Crystal record: C5H9NSe3S (P1)

C5H9NSe3S was built from C5H9NO3S (P1) by replacing O by Se.

VASP relaxed the cell in HSE06+D3, with PBE PAW potentials (H, C, N, S, Se), a 520 eV cutoff, Gaussian smearing of 0.02 eV, 25% exact exchange screened at 0.2 1/Å, and energies, forces and stresses corrected to twice the k-points along each axis by r2SCAN's change. A copy was also relaxed with r2SCAN+D3(BJ) (our DFT code).

Computing times, on virtual CPUs of a shared AMD EPYC server
Method | k-points | One run
HSE06+D3 (VASP) | 3×3×3 | not given
r2SCAN+D3(BJ) (our DFT code) | 4×3×3 | 65 s on 1 CPU
MVS (VASP) | 4×3×3 | not given
SCAN (VASP) | 4×3×3 | not given
LC-ωPBE (VASP) | 2×2×2 | not given
One run is the wall time to compute the 19-atom cell from scratch, at fixed geometry with those k-points, plus any analysis of its bands, orbitals and charges, which differs between methods. Semilocal runs correct the energies, forces and stresses of HSE06+D3 (VASP) for a coarse k-mesh, and a single run's time leaves them out.

An atom moved by 1.0 Å as the cell relaxed, so its bonds may not be those that it was built with. The formation energy's elemental references include diamond-cubic C and the S8 molecule. HSE06+D3 (VASP): In tests on layered crystals, this functional mostly had a layer's own lattice within 1%, but put the layers 2 to 3% too far apart. The HSE06+D3 k-mesh is coarse, which can put its gap about 0.05 eV off.

Triclinic, P1 (No. 1), with a = 5.452 Å, b = 6.408 Å, c = 7.750 Å, α = 89.2°, β = 79.2°, γ = 76.1°
H (0.527, 0.056, 0.011), (0.889, 0.990, 0.461), (0.119, 0.480, 0.389), (0.980, 0.560, 0.609), (0.240, 0.190, 0.579), (0.318, 0.723, 0.127), (0.109, 0.924, 0.031), (0.980, 0.791, 0.216), (0.715, 0.453, 0.287)
C (0.974, 0.457, 0.500), (0.874, 0.191, 0.734), (0.184, 0.021, 0.272), (0.040, 0.224, 0.558), (0.144, 0.854, 0.156)
N (0.031, 0.071, 0.423)
Se (0.686, 0.989, 0.745), (0.448, 0.159, 0.198), (0.889, 0.359, 0.916)
S (0.660, 0.552, 0.446)

Method | Band gap (eV) | Formation energy (eV/atom) | Volume per atom (Å³)
HSE06+D3 | 2.65 | n/a | 13.58
r2SCAN+D3(BJ) | 1.88 | 0.012 | 12.94

In HSE06+D3 the gap is nearly direct. LC-ωPBE typically makes a semiconductor's gap 4.5 eV too wide. The hybrid LC-ωPBE in the program VASP disagrees on the band gap, giving 7.56 eV. Local-orbital PBEsol+D3(BJ) in the program SIESTA disagrees on the volume per atom, giving 11.59 Å³.

At 0 K, rVV10 in our DFT code finds no imaginary vibration at the zone centre.